Relaxed structures: Sr3Au6Zn3AlGa2

Biaxial strain was applied to Sr3Au6Zn3AlGa2 in the (010) plane. Positive strain is tensile. Indices refer to the conventional cell of the ordered crystal (F222). On the tetragonal axes of the simpler crystal in which Al and Ga aren't told apart, (010) is of the type {001}. The atoms and the rest of the lattice relaxed, so that the only stress is the imposed one.

Sr3Au6Zn3AlGa2 (F222), -0.5% biaxial strain in the (010) plane, relaxed in r2SCAN (VASP):
{"group": "F222", "cell": {"a": 6.155, "b": 11.409, "c": 18.351}, "sites": [["Al", "4c", 0.25, 0.25, 0.25], ["Au", "8f", 0, 0.1238, 0.5], ["Au", "16k", 0.0041, 0.1236, 0.1683], ["Ga", "8h", 0.25, 0.25, 0.5838], ["Sr", "4a", 0, 0, 0], ["Sr", "8g", 0, 0, 0.3342], ["Zn", "4d", 0.25, 0.25, 0.75], ["Zn", "8h", 0.25, 0.25, 0.0842]]}

Sr3Au6Zn3AlGa2 (F222), -0.5% biaxial strain in the (010) plane, relaxed in PBEsol (VASP):
{"group": "F222", "cell": {"a": 6.072, "b": 11.43, "c": 18.131}, "sites": [["Al", "4d", 0.25, 0.25, 0.75], ["Au", "8f", 0, 0.1214, 0], ["Au", "16k", 0.0038, 0.1214, 0.6681], ["Ga", "8h", 0.25, 0.25, 0.0838], ["Sr", "4b", 0, 0, 0.5], ["Sr", "8g", 0, 0, 0.1659], ["Zn", "4c", 0.25, 0.25, 0.25], ["Zn", "8h", 0.25, 0.25, 0.5838]]}

Sr3Au6Zn3AlGa2 (F222), -1% biaxial strain in the (010) plane, relaxed in r2SCAN (VASP):
{"group": "F222", "cell": {"a": 6.124, "b": 11.49, "c": 18.259}, "sites": [["Al", "4d", 0.25, 0.25, 0.75], ["Au", "8f", 0, 0.123, 0], ["Au", "16k", 0.0042, 0.1229, 0.6683], ["Ga", "8h", 0.25, 0.25, 0.0837], ["Sr", "4b", 0, 0, 0.5], ["Sr", "8g", 0, 0, 0.1659], ["Zn", "4c", 0.25, 0.25, 0.25], ["Zn", "8h", 0.25, 0.25, 0.584]]}

Sr3Au6Zn3AlGa2 (F222), -1% biaxial strain in the (010) plane, relaxed in PBEsol (VASP):
{"group": "F222", "cell": {"a": 6.042, "b": 11.51, "c": 18.04}, "sites": [["Al", "4d", 0.25, 0.25, 0.75], ["Au", "8f", 0, 0.1206, 0], ["Au", "16k", 0.0038, 0.1207, 0.6681], ["Ga", "8h", 0.25, 0.25, 0.0838], ["Sr", "4b", 0, 0, 0.5], ["Sr", "8g", 0, 0, 0.1659], ["Zn", "4c", 0.25, 0.25, 0.25], ["Zn", "8h", 0.25, 0.25, 0.5838]]}

Sr3Au6Zn3AlGa2 (F222), -1.5% biaxial strain in the (010) plane, relaxed in r2SCAN (VASP):
{"group": "F222", "cell": {"a": 6.093, "b": 11.571, "c": 18.166}, "sites": [["Al", "4d", 0.25, 0.25, 0.75], ["Au", "8f", 0, 0.1222, 0], ["Au", "16k", 0.0043, 0.1223, 0.6682], ["Ga", "8h", 0.25, 0.25, 0.0837], ["Sr", "4b", 0, 0, 0.5], ["Sr", "8g", 0, 0, 0.1659], ["Zn", "4c", 0.25, 0.25, 0.25], ["Zn", "8h", 0.25, 0.25, 0.5839]]}

Sr3Au6Zn3AlGa2 (F222), -1.5% biaxial strain in the (010) plane, relaxed in PBEsol (VASP):
{"group": "F222", "cell": {"a": 6.011, "b": 11.593, "c": 17.949}, "sites": [["Al", "4d", 0.25, 0.25, 0.75], ["Au", "8f", 0, 0.1199, 0], ["Au", "16k", 0.0039, 0.1201, 0.6681], ["Ga", "8h", 0.25, 0.25, 0.0837], ["Sr", "4b", 0, 0, 0.5], ["Sr", "8g", 0, 0, 0.166], ["Zn", "4c", 0.25, 0.25, 0.25], ["Zn", "8h", 0.25, 0.25, 0.5838]]}

Sr3Au6Zn3AlGa2 (F222), -1.5% biaxial strain in the (010) plane, other dimensions held, relaxed in r2SCAN (VASP):
{"group": "F222", "cell": {"a": 6.093, "b": 11.327, "c": 18.166}, "sites": [["Al", "4d", 0.25, 0.25, 0.75], ["Au", "8f", 0, 0.1229, 0], ["Au", "16k", 0.004, 0.1228, 0.6682], ["Ga", "8h", 0.25, 0.25, 0.0838], ["Sr", "4b", 0, 0, 0.5], ["Sr", "8g", 0, 0, 0.1658], ["Zn", "4c", 0.25, 0.25, 0.25], ["Zn", "8h", 0.25, 0.25, 0.5839]]}

Sr3Au6Zn3AlGa2 (F222), -1.5% biaxial strain in the (010) plane, other dimensions held, relaxed in PBEsol (VASP):
{"group": "F222", "cell": {"a": 6.011, "b": 11.348, "c": 17.949}, "sites": [["Al", "4d", 0.25, 0.25, 0.75], ["Au", "8f", 0, 0.1207, 0], ["Au", "16k", 0.0036, 0.1207, 0.668], ["Ga", "8h", 0.25, 0.25, 0.0838], ["Sr", "4b", 0, 0, 0.5], ["Sr", "8g", 0, 0, 0.1659], ["Zn", "4c", 0.25, 0.25, 0.25], ["Zn", "8h", 0.25, 0.25, 0.5838]]}
